Relaxed structures: InAl2As2Sb

One point defect at a time was put into InAl2As2Sb: As-on-Al antisite; Sb-on-In antisite. The perfect cell has 54 atoms. Its lattice was held, and the atoms relaxed.

InAl2As2Sb (I-4m2), relaxed in r2SCAN:
{"group": "I-4m2", "cell": {"a": 4.23, "c": 17.971}, "sites": [["Al", "4e", 0, 0, 0.338], ["As", "4f", 0, 0.5, 0.0878], ["In", "2a", 0, 0, 0], ["Sb", "2d", 0, 0.5, 0.75]]}

InAl2As2Sb (I-4m2), relaxed in r2SCAN+D3(BJ):
{"group": "I-4m2", "cell": {"a": 4.21, "c": 17.886}, "sites": [["Al", "4e", 0, 0, 0.3381], ["As", "4f", 0, 0.5, 0.0879], ["In", "2a", 0, 0, 0], ["Sb", "2d", 0, 0.5, 0.75]]}

A neutral As-on-Al antisite in InAl2As2Sb (I-4m2), 54-atom cell, relaxed in r2SCAN:
{"group": "Imm2", "cell": {"a": 12.69, "b": 12.69, "c": 17.971}, "sites": [["Al", "2b", 0, 0.5, 0.6728], ["Al", "4c", 0.1588, 0, 0.4958], ["Al", "4c", 0.1663, 0, 0.1704], ["Al", "4d", 0, 0.1684, 0.9942], ["Al", "4d", 0, 0.1684, 0.6737], ["Al", "8e", 0.1662, 0.333, 0.496], ["Al", "8e", 0.1684, 0.3357, 0.1713], ["As", "2a", 0, 0, 0.4188], ["As", "2a", 0, 0, 0.7465], ["As", "2b", 0, 0.5, 0.9899], ["As", "4c", 0.1671, 0.5, 0.2468], ["As", "4c", 0.1843, 0.5, 0.9187], ["As", "4d", 0, 0.3327, 0.4214], ["As", "4d", 0, 0.3347, 0.7482], ["As", "8e", 0.1653, 0.1678, 0.2433], ["As", "8e", 0.1675, 0.1677, 0.9215], ["In", "2b", 0, 0.5, 0.3343], ["In", "4c", 0.166, 0, 0.8346], ["In", "4d", 0, 0.1674, 0.3322], ["In", "8e", 0.1704, 0.3338, 0.833], ["Sb", "2a", 0, 0, 0.0819], ["Sb", "4c", 0.1658, 0.5, 0.5837], ["Sb", "4d", 0, 0.3343, 0.0849], ["Sb", "8e", 0.1648, 0.1663, 0.5841]]}

A neutral As-on-Al antisite in InAl2As2Sb (I-4m2), 54-atom cell, relaxed in PBEsol:
{"group": "Imm2", "cell": {"a": 12.665, "b": 12.665, "c": 17.903}, "sites": [["Al", "2a", 0, 0, 0.9939], ["Al", "4c", 0.1592, 0.5, 0.1711], ["Al", "4c", 0.1664, 0.5, 0.4962], ["Al", "4d", 0, 0.3315, 0.6724], ["Al", "4d", 0, 0.3316, 0.993], ["Al", "8e", 0.1663, 0.167, 0.1708], ["Al", "8e", 0.1685, 0.1642, 0.4952], ["As", "2a", 0, 0, 0.6765], ["As", "2b", 0, 0.5, 0.2484], ["As", "2b", 0, 0.5, 0.9201], ["As", "4c", 0.1671, 0, 0.4194], ["As", "4c", 0.1821, 0, 0.7478], ["As", "4d", 0, 0.1654, 0.9184], ["As", "4d", 0, 0.1673, 0.2455], ["As", "8e", 0.1654, 0.3322, 0.4232], ["As", "8e", 0.1674, 0.3323, 0.7454], ["In", "2a", 0, 0, 0.3322], ["In", "4c", 0.1658, 0.5, 0.832], ["In", "4d", 0, 0.3324, 0.3346], ["In", "8e", 0.1702, 0.1663, 0.8338], ["Sb", "2b", 0, 0.5, 0.5847], ["Sb", "4c", 0.1658, 0, 0.083], ["Sb", "4d", 0, 0.1657, 0.5816], ["Sb", "8e", 0.1648, 0.3337, 0.0827]]}

A neutral Sb-on-In antisite in InAl2As2Sb (I-4m2), 54-atom cell, relaxed in r2SCAN:
{"group": "I-4m2", "cell": {"a": 12.69, "c": 17.971}, "sites": [["Al", "4e", 0, 0, 0.1619], ["Al", "8i", 0, 0.3333, 0.1617], ["Al", "8i", 0, 0.3334, 0.8381], ["Al", "16j", 0.1674, 0.1679, 0.6631], ["As", "4f", 0, 0.5, 0.0877], ["As", "8i", 0, 0.1667, 0.0878], ["As", "8i", 0, 0.175, 0.4072], ["As", "16j", 0.1666, 0.3332, 0.9121], ["In", "8g", 0.1666, 0.1666, 0], ["In", "8i", 0, 0.3346, 0.5003], ["Sb", "2b", 0, 0, 0.5], ["Sb", "2d", 0, 0.5, 0.75], ["Sb", "8h", 0.1663, 0.3337, 0.25], ["Sb", "8i", 0, 0.1668, 0.7502]]}

A neutral Sb-on-In antisite in InAl2As2Sb (I-4m2), 54-atom cell, relaxed in PBEsol:
{"group": "I-4m2", "cell": {"a": 12.665, "c": 17.903}, "sites": [["Al", "4e", 0, 0, 0.3387], ["Al", "8i", 0, 0.3333, 0.6613], ["Al", "8i", 0, 0.3338, 0.3385], ["Al", "16j", 0.1668, 0.1688, 0.1633], ["As", "4f", 0, 0.5, 0.5874], ["As", "8i", 0, 0.1667, 0.5874], ["As", "8i", 0, 0.1732, 0.9074], ["As", "16j", 0.1666, 0.3332, 0.4125], ["In", "8g", 0.1665, 0.1665, 0.5], ["In", "8i", 0, 0.3341, 0.0004], ["Sb", "2a", 0, 0, 0], ["Sb", "2c", 0, 0.5, 0.25], ["Sb", "8h", 0.166, 0.334, 0.75], ["Sb", "8i", 0, 0.1669, 0.2509]]}

A neutral Sb-on-In antisite in InAl2As2Sb (I-4m2), 54-atom cell, relaxed in r2SCAN+D3(BJ):
{"group": "I-4m2", "cell": {"a": 12.63, "c": 17.886}, "sites": [["Al", "4e", 0, 0, 0.1618], ["Al", "8i", 0, 0.3333, 0.1617], ["Al", "8i", 0, 0.3334, 0.8382], ["Al", "16j", 0.1673, 0.168, 0.663], ["As", "4f", 0, 0.5, 0.0877], ["As", "8i", 0, 0.1667, 0.0878], ["As", "8i", 0, 0.175, 0.4071], ["As", "16j", 0.1666, 0.3332, 0.9121], ["In", "8g", 0.1666, 0.1666, 0], ["In", "8i", 0, 0.3345, 0.5004], ["Sb", "2b", 0, 0, 0.5], ["Sb", "2d", 0, 0.5, 0.75], ["Sb", "8h", 0.1663, 0.3337, 0.25], ["Sb", "8i", 0, 0.1668, 0.7502]]}
